Relaxed structures: Ni2Ag3

The outermost plane of Ag on both faces of a (100) film of Ni2Ag3 was replaced by Mg, Cu or Au. The film has 10 atoms in its cell. They relaxed, at the in-plane lattice that an earlier step gave it.

A (100) film of Ni2Ag3, about 8 Å thick, spin-polarized, relaxed in PBEsol:
10
Lattice="2.7483 0 0 0 6.7633 0 0 0 19.4297" pbc="T T F"
Ag 0 3.052 6.57
Ag 0 5.72 7.246
Ni 1.374 1.176 7.662
Ni 1.374 3.786 8.695
Ag 1.374 6.175 9.658
Ag 0 1.839 9.771
Ni 0 4.228 10.734
Ni 0 0.075 11.768
Ag 1.374 2.294 12.184
Ag 1.374 4.962 12.86

A (100) film of Ni2Ag3, about 8 Å thick, with Mg for the outermost Ag, relaxed in PBEsol:
10
Lattice="2.7483 0 0 0 6.7633 0 0 0 19.2905" pbc="T T F"
Mg 0 2.959 6.556
Ag 0 5.691 7.175
Ni 1.374 1.158 7.607
Ni 1.374 3.793 8.568
Ag 1.374 6.153 9.605
Ag 0 1.861 9.686
Ni 0 4.221 10.723
Ni 0 0.093 11.684
Ag 1.374 2.324 12.116
Mg 1.374 5.056 12.734

A (100) film of Ni2Ag3, about 8 Å thick, with Cu for the outermost Ag, spin-polarized, relaxed in PBEsol:
10
Lattice="2.7483 0 0 0 6.7633 0 0 0 19.2905" pbc="T T F"
Cu 0 2.944 6.87
Ag 0 5.611 7.199
Ni 1.374 1.106 7.544
Ni 1.374 3.796 8.639
Ag 1.374 6.183 9.628
Ag 0 1.831 9.663
Ni 0 4.218 10.651
Ni 0 0.145 11.746
Ag 1.374 2.403 12.092
Cu 1.374 5.07 12.42

A (100) film of Ni2Ag3, about 8 Å thick, with Au for the outermost Ag, spin-polarized, relaxed in PBEsol:
10
Lattice="2.7483 0 0 0 6.7633 0 0 0 19.2905" pbc="T T F"
Au 0 3.047 6.554
Ag 0 5.726 7.149
Ni 1.374 1.17 7.57
Ni 1.374 3.788 8.64
Ag 1.374 6.184 9.571
Ag 0 1.831 9.719
Ni 0 4.226 10.651
Ni 0 0.081 11.72
Ag 1.374 2.288 12.142
Au 1.374 4.967 12.736
